Monoclinic IrCo5 from first principles

The starting structure is a calculated one from the Alexandria database (agm003203639).

We optimised the atoms and lattice with plane-wave PBEsol in our DFT code, keeping the symmetry. We then ran the hybrid HSE06 (our DFT code) on the result. For comparison we relaxed it with the machine-learned potential SevenNet-0.

Computing times, on virtual CPUs of a shared AMD EPYC server
Method | k-points | One run
PBEsol (our DFT code) | 15×15×7 | 2.7 min on 2 CPUs
r2SCAN (VASP) | 15×15×7 | not given
HSE06 (our DFT code) | 14×14×7 | 3.6 min on 16 CPUs
SevenNet-0 | n/a | under 1 s on 1 CPU
PBEsol+DMFT (w2dynamics) | 14×14×6 | not given
One run is the wall time to compute the 6-atom cell from scratch, at fixed geometry with those k-points, plus any analysis of its bands, orbitals and charges, which differs between methods. DMFT's k-points and times are for primitive cells, which can have fewer atoms, and one run covers its bands and all the iterations of its loop.

HSE06 tends to make a metal's bands too wide and its moments too large, so a GGA is often nearer to measurement. The density of states is a broadened average over interpolated bands, and can be 20% or more from the value at the Fermi level itself. Bulk IrCo5 was computed with parallel spins. At its relaxed geometry under PBEsol, one antiparallel start ends about 35 meV per magnetic atom higher, and no other order was tried.

The crystal is monoclinic (Cm). Its primitive cell in JSON:
{"lattice_angstrom": [[0.0, -2.5433, 0.0], [-4.582, 1.2717, 0.0034], [1.5104, 0.0, -5.7312]], "species": ["Co", "Co", "Co", "Co", "Co", "Ir"], "fractional": [[0.9998, 0.9995, 0.9994], [0.0525, 0.105, 0.5974], [0.3368, 0.6735, 0.6555], [0.3919, 0.7837, 0.2782], [0.6671, 0.3342, 0.3349], [0.7209, 0.4417, 0.9367]]}

Property | PBEsol | HSE06 | SevenNet-0
Formation energy (eV/atom) | 0.021 | n/a | 0.023
Spin moment per atom (μB) | 1.36 | 1.75 | n/a
Volume per atom (Å³) | 11.13 | n/a | 11.40
Bulk modulus (GPa) | 254 | n/a | 189
Density of states at E_F (states/eV per atom) | 1.02 | 0.32 | n/a
Shear modulus (GPa) | 129 | n/a | 67

It has no band gap in PBEsol, and the states at the Fermi level are mainly Co d. It has none in HSE06 either. r2SCAN in our DFT code has no result, as its relaxation didn't settle in 14 steps. Dynamical mean-field theory (PBEsol+DMFT in w2dynamics; U = 7.3 eV and J = 0.88 eV on Co d) describes the paramagnet at 600 K. Such results depend on U and J. The paramagnet is a Fermi liquid. It has a mass enhancement of 2.0 and unscreened d moments of up to 0.7 μB.

At 0 K, PBEsol finds no imaginary vibration at the zone centre. In PBEsol it is unstable against its elements.